Relaxed structures: AlAs

In AlAs, one Al atom in 18 was replaced by B or Na. All runs used one cell of 36 atoms, in which the atoms and the lattice relaxed.

AlAs (P63/mmc), relaxed in r2SCAN+D3(BJ)-ATM:
{"group": "P6_3/mmc", "cell": {"a": 3.739, "c": 5.895}, "sites": [["Al", "2a", 0, 0, 0], ["As", "2d", "1/3", "2/3", 0.75]]}

B substituting for Al in AlAs (P63/mmc), 1 in 18, relaxed in r2SCAN:
36
Lattice="-0.0077 6.4858 5.925 -5.613 3.2495 -5.925 -5.6839 -3.2816 5.9729" pbc="T T T"
Al -5.696 3.2 -2.974
As -1.992 1.077 -1.632
As -5.682 7.47 -1.632
As -9.444 1.036 -1.482
As -5.623 1.059 -1.461
As -7.514 4.335 -1.461
As -3.764 4.316 -1.51
Al -1.881 3.178 -0.064
Al -3.808 6.515 -0.064
Al -5.603 3.254 0.001
Al -3.71 -0.018 0.052
Al -7.49 6.53 0.052
B -10.236 0.579 0.299
As -3.759 2.144 1.499
As -7.505 2.156 1.482
As -5.642 5.405 1.499
Al -7.614 -0.055 2.944
Al -9.474 3.167 2.944
Al -3.839 -0.029 3.003
Al -5.685 3.206 3.001
Al -2.036 3.251 3.038
Al -3.822 6.344 3.038
Al -7.564 6.423 3.003
As -5.7 1.037 4.457
As -7.571 4.279 4.457
As -3.829 4.278 4.522
Al -3.74 0.073 5.937
Al -7.426 6.458 5.937
Al -5.715 3.189 6.017
As -5.64 -1.275 7.272
As -9.544 5.487 7.272
As -7.615 2.092 7.4
As -3.828 2.141 7.443
As -5.679 5.348 7.443
As -1.955 5.36 7.54
Al -5.8 3.14 9.065

B substituting for Al in AlAs (P63/mmc), 1 in 18, relaxed in PBEsol:
36
Lattice="-0.0044 6.4469 5.9508 -5.581 3.2272 -5.9508 -5.6504 -3.2623 5.9961" pbc="T T T"
Al -5.656 3.182 -2.975
As -1.962 1.067 -1.612
As -5.641 7.44 -1.612
As -9.386 1.029 -1.47
As -5.591 1.043 -1.47
As -7.477 4.309 -1.47
As -3.743 4.287 -1.516
Al -1.879 3.163 -0.06
Al -3.784 6.463 -0.06
Al -3.694 -0.025 0.042
Al -5.581 3.226 -0.001
Al -7.453 6.485 0.042
B -10.202 0.558 0.306
As -7.46 2.141 1.489
As -3.745 2.132 1.5
As -5.61 5.363 1.5
Al -7.568 -0.061 2.952
Al -3.808 -0.021 3.013
Al -9.421 3.148 2.952
Al -5.64 3.192 3.009
Al -1.996 3.231 3.027
Al -3.784 6.328 3.027
Al -7.507 6.385 3.013
As -5.67 1.025 4.474
As -7.532 4.249 4.474
As -3.793 4.258 4.529
Al -3.731 0.055 5.962
Al -5.674 3.172 6.012
Al -7.402 6.414 5.962
As -5.627 -1.269 7.316
As -9.497 5.433 7.316
As -7.554 2.087 7.435
As -3.81 2.139 7.477
As -5.637 5.303 7.477
As -1.931 5.333 7.566
Al -5.742 3.133 9.084

Na substituting for Al in AlAs (P63/mmc), 1 in 18, relaxed in r2SCAN:
{"group": "R-3m", "cell": {"a": 11.291, "c": 17.891}, "sites": [["Al", "3b", 0, 0, 0.5], ["Al", "6c", 0, 0, 0.1634], ["Al", "6c", 0, 0, 0.3312], ["Al", "18f", 0, 0.3302, 0], ["Al", "18g", 0, 0.3324, 0.5], ["As", "18h", 0.1053, 0.5526, 0.5789], ["As", "18h", 0.1102, 0.5551, 0.9174], ["As", "18h", 0.1111, 0.5555, 0.2502], ["Na", "3a", 0, 0, 0]]}

Na substituting for Al in AlAs (P63/mmc), 1 in 18, relaxed in PBEsol:
{"group": "R-3m", "cell": {"a": 11.224, "c": 18.006}, "sites": [["Al", "3b", 0, 0, 0.5], ["Al", "6c", 0, 0, 0.1636], ["Al", "6c", 0, 0, 0.3316], ["Al", "18f", 0, 0.3301, 0], ["Al", "18g", 0, 0.331, 0.5], ["As", "18h", 0.1045, 0.5522, 0.5786], ["As", "18h", 0.1104, 0.5552, 0.9172], ["As", "18h", 0.1109, 0.2218, 0.5839], ["Na", "3a", 0, 0, 0]]}

Na substituting for Al in AlAs (P63/mmc), 1 in 18, relaxed in r2SCAN+D3(BJ)-ATM:
{"group": "R-3m", "cell": {"a": 11.238, "c": 17.819}, "sites": [["Al", "3b", 0, 0, 0.5], ["Al", "6c", 0, 0, 0.1633], ["Al", "6c", 0, 0, 0.3314], ["Al", "18f", 0, 0.3301, 0], ["Al", "18g", 0, 0.3323, 0.5], ["As", "18h", 0.1054, 0.5527, 0.579], ["As", "18h", 0.1103, 0.5552, 0.9174], ["As", "18h", 0.1111, 0.2222, 0.5835], ["Na", "3a", 0, 0, 0]]}
